Crystal record: Ca2AlGaO5 (Cm)

Ca2AlGaO5 was derived from Ca2Al2O5 (Fmmm) by replacing 50% of the Al by Ga in an ordered pattern.

Method
Structure relaxed by HSE06 in our DFT code. Relaxed separately: r2SCAN (our DFT code) and the machine-learned potential SevenNet-l3i5.

Computing times, on virtual CPUs of a shared AMD EPYC server
Method | k-points | One run
HSE06 (our DFT code) | 3×3×3 | 1.8 min on 1 CPU
r2SCAN (our DFT code) | 4×4×4 | 86 s on 1 CPU
LAK (VASP) | 4×4×4 | not given
SCAN+rVV10 (VASP) | 4×4×4 | not given
MN15 (VASP) | 3×3×3 | not given
SevenNet-l3i5 | n/a | under 1 s on 1 CPU
One run is the wall time to compute the 18-atom cell from scratch, at fixed geometry with those k-points, plus any analysis of its bands, orbitals and charges, which differs between methods. Semilocal runs correct the energies, forces and stresses of HSE06 (our DFT code) for a coarse k-mesh, and a single run's time leaves them out.

The HSE06 k-mesh is coarse, which can put its gap about 0.05 eV off.

Structure
The crystal is monoclinic, Cm (No. 8), with a = 7.573 Å, b = 7.768 Å, c = 8.144 Å, β = 117.6°. Its sites are O 4b (0.001, 0.254, 0.500), 4b (0.491, 0.165, 0), 2a (0.270, 0, 0.530), 2a (0.732, 0, 0.469), 2a (0.902, 0, 0.215), 2a (0.105, 0, 0.793), 2a (0.324, 0, 0.218), 2a (0.677, 0, 0.775); Ga 2a (0.002, 0, 0.503), 2a (0.678, 0, 0.997); Al 2a (0.500, 0, 0.498), 2a (0.324, 0, 0.003); Ca 4b (0.145, 0.223, 0.287), 4b (0.357, 0.277, 0.713). Ca has 7 O at 2.25 to 2.52 Å.

Stability
At 0 K, HSE06 finds no imaginary vibration at the zone centre.

Properties
Property | HSE06 | r2SCAN | SevenNet-l3i5
Band gap (eV) | 4.67 | 3.62 | n/a
Formation energy (eV/atom) | −2.775 | −2.949 | −2.686
Volume per atom (Å³) | 11.80 | 11.77 | 12.19
Bulk modulus (GPa) | n/a | n/a | 123
Harmonic-mean electron mass (m_e) | n/a | 0.417 | n/a
Shear modulus (GPa) | n/a | n/a | 59

In HSE06 the gap is direct. MN15 typically makes a semiconductor's gap 1.1 eV too wide. The hybrid MN15 in the program VASP disagrees on the band gap, giving 6.46 eV.